Relaxed structures: CsTlI4

In CsTlI4, one I atom in 16 (3-fold site) was replaced by Cl, Se or Te. All runs used one cell of 24 atoms, in which the atoms and the lattice relaxed.

CsTlI4 (P21/c), relaxed in r2SCAN (our DFT code):
{"group": "P2_1/c", "cell": {"a": 7.466, "b": 19.052, "c": 8.671, "beta": 105.32}, "sites": [["Cs", "4e", 0.1882, 0.1297, 0.2914], ["I", "4e", 0.1907, 0.1582, 0.795], ["I", "4e", 0.2749, 0.548, 0.0809], ["I", "4e", 0.2787, 0.5467, 0.557], ["I", "4e", 0.3692, 0.7421, 0.3691], ["Tl", "4e", 0.1939, 0.6281, 0.7967]]}

CsTlI4 (P21/c), relaxed in PBEsol (VASP):
{"group": "P2_1/c", "cell": {"a": 7.261, "b": 18.539, "c": 8.47, "beta": 105.47}, "sites": [["Cs", "4e", 0.188, 0.1301, 0.2916], ["I", "4e", 0.1999, 0.1577, 0.8007], ["I", "4e", 0.2776, 0.5451, 0.0879], ["I", "4e", 0.2842, 0.5449, 0.5528], ["I", "4e", 0.373, 0.74, 0.377], ["Tl", "4e", 0.194, 0.627, 0.7979]]}

CsTlI4 (P21/c), relaxed in LDA (our DFT code):
{"group": "P2_1/c", "cell": {"a": 7.007, "b": 18.044, "c": 8.222, "beta": 104.71}, "sites": [["Cs", "4e", 0.1877, 0.1317, 0.2907], ["I", "4e", 0.22, 0.1564, 0.798], ["I", "4e", 0.2786, 0.5434, 0.0914], ["I", "4e", 0.2794, 0.5423, 0.5483], ["I", "4e", 0.3488, 0.7333, 0.3646], ["Tl", "4e", 0.1849, 0.6273, 0.7973]]}

CsTlI4 (P21/c), relaxed in r2SCAN+D3(BJ)-ATM (our DFT code):
{"group": "P2_1/c", "cell": {"a": 7.328, "b": 18.827, "c": 8.549, "beta": 104.81}, "sites": [["Cs", "4e", 0.1874, 0.1312, 0.2903], ["I", "4e", 0.2009, 0.1572, 0.7939], ["I", "4e", 0.2759, 0.547, 0.0838], ["I", "4e", 0.2782, 0.5452, 0.5546], ["I", "4e", 0.3578, 0.7388, 0.365], ["Tl", "4e", 0.1906, 0.6278, 0.7966]]}

CsTlI4 (P21/c), relaxed in SCAN+rVV10 (VASP):
{"group": "P2_1/c", "cell": {"a": 7.258, "b": 18.674, "c": 8.46, "beta": 104.75}, "sites": [["Cs", "4e", 0.1882, 0.1309, 0.2888], ["I", "4e", 0.2047, 0.1567, 0.7937], ["I", "4e", 0.2759, 0.5464, 0.0861], ["I", "4e", 0.2791, 0.5453, 0.5543], ["I", "4e", 0.355, 0.738, 0.3677], ["Tl", "4e", 0.1892, 0.6279, 0.7978]]}

CsTlI4 (P21/c), relaxed in HSE06 (our DFT code):
{"group": "P2_1/c", "cell": {"a": 7.768, "b": 19.362, "c": 8.835, "beta": 107.01}, "sites": [["Cs", "4e", 0.1924, 0.1247, 0.296], ["I", "4e", 0.1668, 0.1646, 0.7977], ["I", "4e", 0.2708, 0.5499, 0.0734], ["I", "4e", 0.2712, 0.5503, 0.5598], ["I", "4e", 0.3991, 0.7498, 0.8764], ["Tl", "4e", 0.1994, 0.6298, 0.7961]]}

Cl substituting for I (3-fold site) in CsTlI4 (P21/c), 1 in 16, relaxed in r2SCAN (our DFT code):
24
Lattice="-7.5415 -0.0236 -0.0009 2.3544 -0.0352 -8.2906 -0.0537 -18.949 -0.0996" pbc="T T T"
Cl -3.425 -18.011 -7.758
I -3.328 -10.506 -7.564
I -1.187 -4.783 -7.411
I 0.617 -15.893 -6.817
Cs 0.397 -11.895 -6.552
Tl 0.177 -7.052 -6.527
Cs -4.233 -2.258 -6.14
Tl -4.336 -16.569 -5.931
I -4.788 -6.314 -5.665
I -2.954 -14.252 -5.275
I -0.596 -0.848 -4.996
I -1.024 -8.664 -4.581
I -4.603 -10.469 -3.667
I -4.41 -18.143 -3.607
I -1.71 -4.929 -3.117
Tl -0.607 -2.412 -2.651
Cs -0.529 -16.567 -2.413
I -0.941 -12.483 -2.31
I -5.463 -2.94 -1.938
Cs -5.774 -7.04 -1.723
Tl -5.783 -11.996 -1.64
I -4.675 -14.529 -1.249
I -1.913 -8.58 -0.589
I -1.8 -0.957 -0.573

Cl substituting for I (3-fold site) in CsTlI4 (P21/c), 1 in 16, relaxed in PBEsol (VASP):
24
Lattice="-7.3417 -0.0244 0.0264 2.322 -0.0399 -8.1039 -0.0554 -18.4752 -0.1108" pbc="T T T"
Cl -3.287 -17.591 -7.607
I -3.185 -10.206 -7.305
I -1.178 -4.668 -7.341
I 0.568 -15.487 -6.737
Cs 0.429 -11.595 -6.391
Tl 0.195 -6.89 -6.373
Cs -4.087 -2.214 -5.969
Tl -4.213 -16.163 -5.785
I -4.599 -6.152 -5.444
I -2.812 -13.881 -5.068
I -0.554 -0.751 -4.939
I -1.049 -8.476 -4.434
I -4.427 -10.178 -3.587
I -4.27 -17.735 -3.471
I -1.66 -4.846 -3.149
Tl -0.587 -2.335 -2.621
Cs -0.512 -16.156 -2.369
I -0.963 -12.158 -2.284
I -5.258 -2.86 -1.863
Cs -5.653 -6.882 -1.677
Tl -5.623 -11.682 -1.559
I -4.53 -14.211 -1.155
I -1.854 -8.415 -0.608
I -1.791 -0.94 -0.524

Cl substituting for I (3-fold site) in CsTlI4 (P21/c), 1 in 16, relaxed in LDA (our DFT code):
24
Lattice="-6.9641 -0.0397 -0.0977 2.0675 0.0022 -7.8865 -0.0945 -17.9184 -0.0271" pbc="T T T"
Cl -3.21 -17.122 -7.451
I -3.026 -9.84 -7.131
I -0.906 -4.275 -6.999
I 0.135 -15.111 -6.575
Tl 0.25 -6.651 -6.162
Cs 0.412 -11.32 -6.142
Cs -4.151 -2.189 -5.973
Tl -4.276 -15.715 -5.718
I -4.191 -5.991 -5.327
I -3.134 -13.268 -5.143
I -0.726 -0.763 -4.84
I -1.046 -8.267 -4.322
I -4.259 -9.785 -3.553
I -4.312 -17.223 -3.39
I -1.504 -4.864 -2.926
Cs -0.842 -15.561 -2.463
Tl -0.66 -2.268 -2.497
I -1.105 -11.754 -2.185
I -4.961 -2.738 -1.83
Tl -5.393 -11.348 -1.565
Cs -5.094 -6.569 -1.55
I -4.48 -13.944 -1.276
I -1.592 -8.187 -0.605
I -1.822 -0.72 -0.515

Cl substituting for I (3-fold site) in CsTlI4 (P21/c), 1 in 16, relaxed in r2SCAN+D3(BJ)-ATM (our DFT code):
24
Lattice="-7.3006 -0.0232 -0.0822 2.1897 -0.0074 -8.2 -0.0527 -18.7163 -0.0369" pbc="T T T"
Cl -3.383 -17.807 -7.671
I -3.245 -10.323 -7.512
I -0.902 -4.53 -7.221
I 0.298 -15.788 -6.711
Tl 0.259 -6.95 -6.464
Cs 0.385 -11.809 -6.426
Cs -4.279 -2.284 -6.151
Tl -4.395 -16.38 -5.898
I -4.433 -6.31 -5.704
I -3.23 -13.923 -5.329
I -0.7 -0.855 -4.929
I -0.959 -8.558 -4.535
I -4.417 -10.275 -3.67
I -4.414 -17.911 -3.551
I -1.653 -4.945 -3.023
Tl -0.675 -2.379 -2.56
Cs -0.737 -16.283 -2.453
I -0.978 -12.304 -2.301
I -5.29 -2.882 -1.897
Tl -5.581 -11.842 -1.672
Cs -5.423 -6.881 -1.706
I -4.588 -14.421 -1.278
I -1.772 -8.49 -0.623
I -1.851 -0.832 -0.548

Cl substituting for I (3-fold site) in CsTlI4 (P21/c), 1 in 16, relaxed in SCAN+rVV10 (VASP):
24
Lattice="-7.2234 -0.0184 -0.0676 2.1816 -0.0039 -8.109 -0.0406 -18.5343 -0.0251" pbc="T T T"
Cl -3.338 -17.607 -7.611
I -3.203 -10.188 -7.396
I -0.815 -4.447 -7.11
I 0.256 -15.672 -6.617
Tl 0.295 -6.895 -6.401
Cs 0.393 -11.725 -6.329
Cs -4.243 -2.277 -6.078
Tl -4.354 -16.215 -5.808
I -4.316 -6.272 -5.649
I -3.23 -13.742 -5.283
I -0.681 -0.826 -4.874
I -0.916 -8.469 -4.457
I -4.337 -10.143 -3.621
I -4.315 -17.746 -3.477
I -1.646 -4.904 -2.973
Tl -0.681 -2.348 -2.515
Cs -0.664 -16.145 -2.414
I -0.959 -12.187 -2.289
I -5.228 -2.841 -1.837
Tl -5.499 -11.709 -1.636
Cs -5.377 -6.802 -1.639
I -4.496 -14.271 -1.253
I -1.771 -8.443 -0.632
I -1.864 -0.805 -0.52
